Triclinic Ag3SbS2TeSe from first principles

This crystal was derived from Ag3SbS2Se2 (C2) by replacing 50% of the Se by Te in an ordered pattern.

The geometry is from r2SCAN (our DFT code, 500 eV cutoff). Values from the hybrid HSE06 (VASP) and PBEsol (our DFT code) follow a separate relaxation.

Computing times, on virtual CPUs of a shared AMD EPYC server
Method | k-points | One run
r2SCAN (our DFT code) | 5×5×5 | 2.7 min on 1 CPU
PBEsol (our DFT code) | 5×5×5 | 1.8 min on 1 CPU
r2SCAN+D4 (VASP) | 5×5×5 | not given
TPSSh (VASP) | 3×3×3 | not given
HSE06 (VASP) | 3×3×3 | not given
One run is the wall time to compute the 8-atom cell from scratch, at fixed geometry with those k-points, plus any analysis of its bands, orbitals and charges, which differs between methods. Semilocal runs correct the energies, forces and stresses of HSE06 (VASP) for a coarse k-mesh, and a single run's time leaves them out.

Spin-orbit coupling is left out of the properties listed below, though the crystal holds Sb and Te. The formation energy's elemental references include the S8 molecule. The HSE06 k-mesh is coarse, which can put its gap about 0.05 eV off.

data_Ag3SbS2TeSe
_symmetry_space_group_name_H-M 'P1'
_symmetry_Int_Tables_number 1
_cell_length_a 5.977
_cell_length_b 6.047
_cell_length_c 7.259
_cell_angle_alpha 113.31
_cell_angle_beta 114.19
_cell_angle_gamma 90.92
loop_
_atom_site_label
_atom_site_fract_x
_atom_site_fract_y
_atom_site_fract_z
S1 0.8731 0.3533 0.2111
S2 0.63 0.6266 0.7628
Te1 0.4214 0.8732 0.2833
Se1 0.1441 0.1444 0.7368
Ag1 0.0246 0.9808 0.9859
Ag2 0.7756 0.3201 0.507
Ag3 0.2282 0.7117 0.5167
Sb1 0.5334 0.4899 0.9965

Property | r2SCAN | HSE06 | PBEsol
Band gap (eV) | 0.18 | 0.85 | n/a
Formation energy (eV/atom) | −0.142 | −0.164 | −0.053
Volume per atom (Å³) | 26.84 | 27.37 | 25.69
Bulk modulus (GPa) | n/a | n/a | 27
Shear modulus (GPa) | n/a | n/a | 11
Debye temperature from elasticity (K) | n/a | n/a | 154

The r2SCAN gap is so narrow that the bands may be crossed or inverted.

At 0 K, r2SCAN finds no imaginary vibration at the zone centre, though the machine-learned potential PET-OMAD-S finds a vibration that is very soft or unstable.